Relaxed structures: NiGe

Biaxial strain was applied to NiGe in the (001) plane. Positive strain is tensile. The atoms and the rest of the lattice relaxed, so that the only stress is the imposed one.

NiGe (Pnma), -0.75% biaxial strain in the (001) plane, relaxed in PBE (VASP):
{"group": "Pnma", "cell": {"a": 5.358, "b": 3.458, "c": 5.892}, "sites": [["Ge", "4c", 0.1903, 0.25, 0.414], ["Ni", "4c", 0.0056, 0.25, 0.8087]]}

NiGe (Pnma), +0.75% biaxial strain in the (001) plane, relaxed in PBE (VASP):
{"group": "Pnma", "cell": {"a": 5.439, "b": 3.51, "c": 5.797}, "sites": [["Ge", "4c", 0.1902, 0.25, 0.4109], ["Ni", "4c", 0.006, 0.25, 0.81]]}

NiGe (Pnma), +1.5% biaxial strain in the (001) plane, relaxed in PBE (VASP):
{"group": "Pnma", "cell": {"a": 5.48, "b": 3.536, "c": 5.748}, "sites": [["Ge", "4c", 0.1901, 0.25, 0.4092], ["Ni", "4c", 0.0061, 0.25, 0.8107]]}

NiGe (Pnma), +1.5% biaxial strain in the (001) plane, other dimensions held, relaxed in PBE (VASP):
{"group": "Pnma", "cell": {"a": 5.48, "b": 3.536, "c": 5.844}, "sites": [["Ge", "4c", 0.1916, 0.25, 0.4111], ["Ni", "4c", 0.0049, 0.25, 0.8088]]}
